Crystal record: Ga2Sc5InN8 (P1)

Ga2Sc5InN8 was modelled from GaAl3N4 (Cm; itself made from AlN by substitution) by replacing Al by In, then replacing 83.3% of the In by Sc in an ordered pattern.

VASP relaxed the cell in PBE, with PBE PAW potentials (N, Sc_sv, Ga_d, In_d), a 520 eV cutoff, Gaussian smearing of 0.02 eV. A copy was also relaxed with the machine-learned potential PET-MAD-S 1.6+D3(BJ).

Computing times, on virtual CPUs of a shared server
Method | k-points | One run
PBE (VASP) | 5×5×4 | 4.3 min on 6 CPUs
PET-MAD-S 1.6+D3(BJ) | n/a | under 1 s on 1 CPU
One run is the wall time to compute the 16-atom cell from scratch, at fixed geometry with those k-points, plus any analysis of its bands, orbitals and charges, which differs between methods.

The cell's proportions changed by 24% as it relaxed.

Property | PBE | PET-MAD-S 1.6+D3(BJ)
Band gap (eV) | 1.43 | n/a
Formation energy (eV/atom) | −1.114 | −1.438
Volume per atom (Å³) | 13.50 | 12.96
Bulk modulus (GPa) | n/a | 142
Harmonic-mean electron mass (m_e) | 0.299 | n/a
Harmonic-mean hole mass (m_e) | 0.53 | n/a

In PBE the gap is direct in this ordered cell; the valence edge is mainly N p.

At 0 K, PET-MAD-S 1.6+D3(BJ) finds no imaginary vibration in a supercell of 64 atoms.

The crystal is triclinic (P1). Its primitive cell in extended XYZ format, in Å:
16
Lattice="5.7028 1.7833 -0.4978 2.7071 -1.7829 5.0737 0.0003 -7.1341 -0.0012" pbc="T T T"
N 4.196 -5.303 1.087
N 4.191 -1.829 1.078
N 5.493 -5.347 4.035
N 5.437 -1.787 3.988
N 2.953 -7.125 4.041
N 2.93 -3.577 4.011
N 1.287 -5.358 2.008
N 1.337 -1.775 2.063
Sc 2.383 -5.358 0.011
Sc 2.374 -1.777 0.019
Sc 5.062 -3.565 0.399
Sc 3.489 -5.356 3.031
Sc 3.468 -1.778 3.025
In 5.084 0.001 0.458
Ga 6.784 -5.33 2.575
Ga 6.776 -1.805 2.571